Relaxed structures: SiGe

In strained SiGe, one Ge atom in 18 was replaced by N, Sb or Bi. All runs used one cell of 36 atoms, in which the atoms and the lattice normal to the strained plane relaxed.

SiGe (P-6m2), under +0.8% of biaxial strain in the (0001) plane, relaxed in PBEsol:
{"group": "P-6m2", "cell": {"a": 3.938, "c": 6.425}, "sites": [["Ge", "2i", "2/3", "1/3", 0.1921], ["Si", "2h", "1/3", "2/3", 0.316]]}

N substituting for Ge in SiGe (P-6m2), under +0.8% of biaxial strain in the (0001) plane, 1 in 18, spin-polarized, relaxed in PBEsol:
{"group": "R3m", "cell": {"a": 11.814, "c": 19.17}, "sites": [["Ge", "3a", 0, 0, 0.178], ["Ge", "3a", 0, 0, 0.3803], ["Ge", "3a", 0, 0, 0.5082], ["Ge", "3a", 0, 0, 0.7111], ["Ge", "3a", 0, 0, 0.8382], ["Ge", "18c", 0.0012, 0.3359, 0.5095], ["Ge", "18c", 0.0114, 0.3435, 0.7139], ["N", "3a", 0, 0, 0.0274], ["Si", "9b", 0.0905, 0.181, 0.0086], ["Si", "9b", 0.1086, 0.2172, 0.8858], ["Si", "9b", 0.1095, 0.5548, 0.8835], ["Si", "9b", 0.1107, 0.5553, 0.2155], ["Si", "9b", 0.1107, 0.5553, 0.3384], ["Si", "9b", 0.1108, 0.5554, 0.0069]]}

Sb substituting for Ge in SiGe (P-6m2), under +0.8% of biaxial strain in the (0001) plane, 1 in 18, relaxed in PBEsol:
{"group": "R3m", "cell": {"a": 11.814, "c": 19.382}, "sites": [["Ge", "3a", 0, 0, 0.184], ["Ge", "3a", 0, 0, 0.3805], ["Ge", "3a", 0, 0, 0.5084], ["Ge", "3a", 0, 0, 0.714], ["Ge", "3a", 0, 0, 0.8423], ["Ge", "18c", 0.0008, 0.334, 0.1749], ["Ge", "18c", 0.003, 0.3347, 0.3809], ["Sb", "3a", 0, 0, 0.0471], ["Si", "9b", 0.0954, 0.5477, 0.6693], ["Si", "9b", 0.1077, 0.5538, 0.8844], ["Si", "9b", 0.1095, 0.5547, 0.5482], ["Si", "9b", 0.1109, 0.2217, 0.6719], ["Si", "9b", 0.1109, 0.2219, 0.5499], ["Si", "9b", 0.1111, 0.2221, 0.3393]]}

Bi substituting for Ge in SiGe (P-6m2), under +0.8% of biaxial strain in the (0001) plane, 1 in 18, relaxed in PBEsol:
{"group": "R3m", "cell": {"a": 11.814, "c": 19.434}, "sites": [["Bi", "3a", 0, 0, 0.0472], ["Ge", "3a", 0, 0, 0.1872], ["Ge", "3a", 0, 0, 0.3809], ["Ge", "3a", 0, 0, 0.5086], ["Ge", "3a", 0, 0, 0.7139], ["Ge", "3a", 0, 0, 0.8423], ["Ge", "18c", 0.0011, 0.3338, 0.1746], ["Ge", "18c", 0.0032, 0.3346, 0.3809], ["Si", "9b", 0.0894, 0.5447, 0.6677], ["Si", "9b", 0.1073, 0.5536, 0.8854], ["Si", "9b", 0.1085, 0.5543, 0.5475], ["Si", "9b", 0.1105, 0.5553, 0.0067], ["Si", "9b", 0.111, 0.222, 0.6718], ["Si", "9b", 0.1111, 0.2222, 0.5499]]}
